Relaxed structures: Co5PdNi4

Biaxial strain was applied to Co5PdNi4 in the (0001) plane. Positive strain is tensile. The atoms and the rest of the lattice relaxed, so that the only stress is the imposed one.

Co5PdNi4 (P3m1), -0.75% biaxial strain in the (0001) plane, spin-polarized, relaxed in PBEsol (VASP):
{"group": "P3m1", "cell": {"a": 2.484, "c": 20.19}, "sites": [["Co", "1b", "1/3", "2/3", 0.4468], ["Co", "1b", "1/3", "2/3", 0.6434], ["Co", "1c", "2/3", "1/3", 0.1544], ["Co", "1c", "2/3", "1/3", 0.3511], ["Co", "1c", "2/3", "1/3", 0.9595], ["Ni", "1b", "1/3", "2/3", 0.0566], ["Ni", "1b", "1/3", "2/3", 0.2525], ["Ni", "1c", "2/3", "1/3", 0.5454], ["Ni", "1c", "2/3", "1/3", 0.74], ["Pd", "1b", "1/3", "2/3", 0.8504]]}

Co5PdNi4 (P3m1), -1.5% biaxial strain in the (0001) plane, spin-polarized, relaxed in PBEsol (VASP):
{"group": "P3m1", "cell": {"a": 2.465, "c": 20.291}, "sites": [["Co", "1b", "1/3", "2/3", 0.4467], ["Co", "1b", "1/3", "2/3", 0.6433], ["Co", "1c", "2/3", "1/3", 0.1544], ["Co", "1c", "2/3", "1/3", 0.3511], ["Co", "1c", "2/3", "1/3", 0.9596], ["Ni", "1b", "1/3", "2/3", 0.0566], ["Ni", "1b", "1/3", "2/3", 0.2525], ["Ni", "1c", "2/3", "1/3", 0.5453], ["Ni", "1c", "2/3", "1/3", 0.7399], ["Pd", "1b", "1/3", "2/3", 0.8504]]}

Co5PdNi4 (P3m1), -2.25% biaxial strain in the (0001) plane, spin-polarized, relaxed in PBEsol (VASP):
{"group": "P3m1", "cell": {"a": 2.446, "c": 20.394}, "sites": [["Co", "1b", "1/3", "2/3", 0.4467], ["Co", "1b", "1/3", "2/3", 0.6432], ["Co", "1c", "2/3", "1/3", 0.1545], ["Co", "1c", "2/3", "1/3", 0.3511], ["Co", "1c", "2/3", "1/3", 0.9597], ["Ni", "1b", "1/3", "2/3", 0.0567], ["Ni", "1b", "1/3", "2/3", 0.2526], ["Ni", "1c", "2/3", "1/3", 0.5452], ["Ni", "1c", "2/3", "1/3", 0.7399], ["Pd", "1b", "1/3", "2/3", 0.8504]]}

Co5PdNi4 (P3m1), -2.25% biaxial strain in the (0001) plane, other dimensions held, spin-polarized, relaxed in PBEsol (VASP):
{"group": "P3m1", "cell": {"a": 2.446, "c": 20.093}, "sites": [["Co", "1b", "1/3", "2/3", 0.4469], ["Co", "1b", "1/3", "2/3", 0.6433], ["Co", "1c", "2/3", "1/3", 0.1544], ["Co", "1c", "2/3", "1/3", 0.351], ["Co", "1c", "2/3", "1/3", 0.9595], ["Ni", "1b", "1/3", "2/3", 0.0566], ["Ni", "1b", "1/3", "2/3", 0.2525], ["Ni", "1c", "2/3", "1/3", 0.5454], ["Ni", "1c", "2/3", "1/3", 0.7401], ["Pd", "1b", "1/3", "2/3", 0.8503]]}
